Computed properties of Rb2PdSSe (Cmc21)

The starting structure is a calculated one, made by putting other elements into a structure from the Materials Project or the Crystallography Open Database and relaxing it with the learned potential PET-OMat.

Our DFT code relaxed the cell in HSE06, with our DFT code's soft PAW datasets, plane waves to 420 eV, Gaussian smearing of 0.02 eV. That geometry also served for MS-PBEl (VASP). A copy was also relaxed with r2SCAN (our DFT code) and the machine-learned potential PET-MAD-S 1.6.

Computing times, on virtual CPUs of a shared AMD EPYC server
Method | k-points | One run
HSE06 (our DFT code) | 7×7×2 | 89 s on 4 CPUs
r2SCAN (our DFT code) | 7×7×2 | 1.7 min on 1 CPU
MS-PBEl (VASP) | 7×7×2 | not given
r2SCAN+D3(BJ)-ATM (our DFT code) | 7×7×2 | 50 s on 1 CPU
HISS (our DFT code) | 5×5×2 | 1.8 min on 2 CPUs
PET-MAD-S 1.6 | n/a | under 1 s on 1 CPU
One run is the wall time to compute the 10-atom cell from scratch, at fixed geometry with those k-points, plus any analysis of its bands, orbitals and charges, which differs between methods. Semilocal runs correct the energies, forces and stresses of HISS (our DFT code) for a coarse k-mesh, and a single run's time leaves them out.

The formation energy's elemental references include the S8 molecule. MS-PBEl is a meta-GGA “made simple”, meant for molecules on metals. MS-PBEl typically makes a semiconductor's gap 0.7 eV too narrow.

The crystal is orthorhombic (Cmc21). Its primitive cell in POSCAR format:
Rb2PdSSe
1.0
1.8671 -6.2014 0
1.8671 6.2014 0
0 0 12.5545
S Se Rb Pd
2 2 4 2
Direct
0.9498 0.0502 0.2622
0.0502 0.9498 0.7622
0.7997 0.2003 0.4636
0.2003 0.7997 0.9636
0.9261 0.0739 0.0011
0.0739 0.9261 0.5011
0.6703 0.3297 0.2077
0.3297 0.6703 0.7077
0.6229 0.3771 0.8584
0.3771 0.6229 0.3584

Property | Method and value
Band gap (eV) | HSE06 gives 2.11, r2SCAN gives 1.24, MS-PBEl gives 1.42
Formation energy (eV/atom) | HSE06 gives −1.007, r2SCAN gives −1.035, PET-MAD-S 1.6 gives −1.038
Volume per atom (Å³) | HSE06 gives 29.07, r2SCAN gives 28.92, PET-MAD-S 1.6 gives 28.81
Bulk modulus (GPa) | PET-MAD-S 1.6 gives 32
Harmonic-mean electron mass (m_e) | r2SCAN gives 0.753, MS-PBEl gives 0.785
Shear modulus (GPa) | PET-MAD-S 1.6 gives 10

In HSE06 the gap is indirect.

At 0 K, PBEsol in our DFT code finds no imaginary vibration at the zone centre.